Relaxed structures: WMoAl2N4

Films of WMoAl2N4 with (11-20) faces were cut to different thicknesses. Each has the bulk's composition, and bare surfaces. Indices refer to the conventional cell of the ordered crystal (P3m1). The in-plane lattice was held at the bulk's, and all atoms relaxed.

WMoAl2N4 (P3m1), relaxed in r2SCAN:
{"group": "P3m1", "cell": {"a": 3.025, "c": 11.231}, "sites": [["Al", "1a", 0, 0, 0.1752], ["Al", "1b", "1/3", "2/3", 0.9502], ["Mo", "1a", 0, 0, 0.683], ["N", "1a", 0, 0, 0.006], ["N", "1a", 0, 0, 0.5125], ["N", "1b", "1/3", "2/3", 0.2283], ["N", "1b", "1/3", "2/3", 0.7817], ["W", "1b", "1/3", "2/3", 0.4131]]}

WMoAl2N4 (P3m1), relaxed in PBEsol:
{"group": "P3m1", "cell": {"a": 3.017, "c": 11.222}, "sites": [["Al", "1a", 0, 0, 0.1755], ["Al", "1b", "1/3", "2/3", 0.9491], ["Mo", "1a", 0, 0, 0.6819], ["N", "1a", 0, 0, 0.0065], ["N", "1a", 0, 0, 0.5113], ["N", "1b", "1/3", "2/3", 0.2308], ["N", "1b", "1/3", "2/3", 0.7806], ["W", "1b", "1/3", "2/3", 0.4142]]}

The (11-20) surface of WMoAl2N4 (P3m1), 4.5 Å film, relaxed in r2SCAN:
24
Lattice="11.2313 0 0 0 5.2388 0 0 0 16.0171" pbc="T T F"
N 5.587 4.44 6.207
N 8.484 2.639 6.436
N 2.502 2.58 6.454
N 11.098 4.4 6.467
Al 0.701 2.807 6.609
Al 9.332 4.235 6.623
W 6.581 2.781 6.767
Mo 3.705 4.145 6.842
N 2.385 0.038 8.009
N 8.53 0.032 8.009
Al 0.523 0.057 8.009
N 5.55 1.584 8.009
Mo 3.517 1.826 8.009
Al 9.18 1.786 8.009
N 11.113 1.817 8.009
W 6.42 4.908 8.009
Mo 3.705 4.145 9.176
W 6.581 2.781 9.25
Al 0.701 2.807 9.408
Al 9.332 4.235 9.395
N 11.098 4.4 9.55
N 2.502 2.58 9.563
N 8.484 2.639 9.581
N 5.587 4.44 9.811

The (11-20) surface of WMoAl2N4 (P3m1), 4.5 Å film, relaxed in PBEsol:
24
Lattice="11.222 0 0 0 5.2262 0 0 0 16.0171" pbc="T T F"
N 5.588 4.442 6.216
N 8.445 2.625 6.426
N 2.523 2.59 6.459
N 11.097 4.396 6.451
Al 0.707 2.793 6.608
Al 9.324 4.215 6.614
W 6.549 2.763 6.769
Mo 3.72 4.145 6.838
Al 0.529 0.047 8.009
N 2.412 0.045 8.009
N 8.508 0.019 8.009
N 5.519 1.554 8.009
Mo 3.527 1.831 8.009
Al 9.15 1.782 8.009
N 11.094 1.806 8.009
W 6.437 4.915 8.009
W 6.549 2.763 9.248
Mo 3.72 4.145 9.179
Al 0.707 2.793 9.409
Al 9.324 4.215 9.403
N 2.523 2.59 9.558
N 8.445 2.625 9.591
N 11.097 4.396 9.567
N 5.588 4.442 9.801

The (11-20) surface of WMoAl2N4 (P3m1), 6.0 Å film, relaxed in r2SCAN:
32
Lattice="11.2313 0 0 0 5.2388 0 0 0 17.5257" pbc="T T F"
N 5.481 4.371 6.003
N 8.456 2.796 6.461
N 11.15 4.407 6.451
N 2.56 2.543 6.559
W 6.562 2.958 6.607
Al 9.377 4.342 6.647
Al 0.769 2.843 6.697
Mo 3.705 4.01 6.904
N 5.723 1.594 7.645
Al 0.557 0.093 7.92
N 8.548 0.085 7.954
Al 9.153 1.838 7.967
N 11.117 1.843 7.976
N 2.449 5.163 8.009
Mo 3.695 1.559 8.102
W 6.164 4.957 8.052
Mo 3.695 4.178 9.424
W 6.164 2.337 9.474
N 2.449 2.544 9.517
Al 0.557 2.713 9.606
N 8.548 2.704 9.572
Al 9.153 4.458 9.559
N 11.117 4.463 9.55
N 5.723 4.213 9.881
Mo 3.705 1.391 10.621
Al 0.769 0.224 10.829
W 6.562 0.338 10.919
Al 9.377 1.723 10.879
N 2.56 5.163 10.967
N 8.456 0.176 11.065
N 11.15 1.788 11.075
N 5.481 1.751 11.523

The (11-20) surface of WMoAl2N4 (P3m1), 6.0 Å film, relaxed in PBEsol:
32
Lattice="11.222 0 0 0 5.2262 0 0 0 17.5257" pbc="T T F"
N 5.49 4.384 6.029
N 8.438 2.783 6.447
N 11.149 4.411 6.434
N 2.581 2.532 6.575
W 6.547 2.936 6.604
Al 9.37 4.329 6.641
Al 0.781 2.842 6.702
Mo 3.719 4.008 6.909
N 5.708 1.585 7.652
Al 0.56 0.096 7.923
N 8.502 0.078 7.944
Al 9.123 1.836 7.969
N 11.093 1.844 7.977
N 2.458 5.142 8.024
Mo 3.696 1.548 8.098
W 6.172 4.94 8.057
Mo 3.696 4.161 9.428
W 6.172 2.327 9.469
N 2.458 2.529 9.502
N 11.093 4.457 9.549
Al 0.56 2.709 9.603
N 8.502 2.691 9.582
Al 9.123 4.449 9.557
N 5.708 4.198 9.873
Mo 3.719 1.394 10.617
Al 0.781 0.229 10.823
W 6.547 0.323 10.922
Al 9.37 1.716 10.884
N 2.581 5.145 10.951
N 8.438 0.17 11.079
N 11.149 1.798 11.091
N 5.49 1.771 11.496

The (11-20) surface of WMoAl2N4 (P3m1), 7.5 Å film, relaxed in r2SCAN:
40
Lattice="11.2313 0 0 0 5.2388 0 0 0 19.0343" pbc="T T F"
N 5.514 4.342 6.347
N 8.433 2.683 6.417
N 11.151 4.363 6.385
N 2.554 2.601 6.45
Al 0.758 2.802 6.606
Al 9.39 4.217 6.559
W 6.583 2.794 6.837
Mo 3.657 4.109 6.866
Al 0.532 0.04 7.904
N 2.425 0.04 7.93
N 8.674 0.001 7.884
Al 9.2 1.76 7.907
N 11.131 1.795 7.89
N 5.493 1.641 8.063
Mo 3.51 1.799 8.11
W 6.549 5.135 8.056
N 2.315 2.6 9.517
W 6.663 2.557 9.517
N 8.803 2.596 9.517
Al 0.408 2.658 9.517
Mo 3.515 4.351 9.517
N 5.523 4.376 9.517
Al 9.194 4.421 9.517
N 11.135 4.463 9.517
Mo 3.51 1.799 10.924
N 5.493 1.641 10.972
W 6.549 5.135 10.978
Al 0.532 0.04 11.13
N 2.425 0.04 11.105
Al 9.2 1.76 11.127
N 11.131 1.795 11.144
N 8.674 0.001 11.15
W 6.583 2.794 12.197
Mo 3.657 4.109 12.169
Al 0.758 2.802 12.429
Al 9.39 4.217 12.475
N 2.554 2.601 12.584
N 8.433 2.683 12.618
N 11.151 4.363 12.649
N 5.514 4.342 12.687

The (11-20) surface of WMoAl2N4 (P3m1), 7.5 Å film, relaxed in PBEsol:
40
Lattice="11.222 0 0 0 5.2262 0 0 0 19.0343" pbc="T T F"
N 5.517 4.343 6.337
N 8.397 2.674 6.406
N 11.145 4.36 6.369
N 2.578 2.588 6.462
Al 0.771 2.797 6.605
Al 9.376 4.204 6.553
W 6.546 2.773 6.837
Mo 3.669 4.105 6.87
Al 0.537 0.033 7.906
N 8.641 0.003 7.88
Al 9.182 1.763 7.902
N 11.119 1.791 7.89
N 2.438 0.023 7.952
W 6.535 5.127 8.025
N 5.493 1.64 8.101
Mo 3.525 1.777 8.103
Al 0.426 2.648 9.517
N 2.342 2.582 9.517
W 6.64 2.589 9.517
N 8.761 2.591 9.517
Mo 3.537 4.327 9.517
N 5.53 4.405 9.517
Al 9.177 4.414 9.517
N 11.119 4.45 9.517
N 5.493 1.64 10.933
Mo 3.525 1.777 10.932
W 6.535 5.127 11.009
Al 0.537 0.033 11.129
N 2.438 0.023 11.082
Al 9.182 1.763 11.133
N 11.119 1.791 11.144
N 8.641 0.003 11.154
W 6.546 2.773 12.197
Mo 3.669 4.105 12.164
Al 0.771 2.797 12.429
Al 9.376 4.204 12.481
N 2.578 2.588 12.573
N 8.397 2.674 12.628
N 5.517 4.343 12.698
N 11.145 4.36 12.665
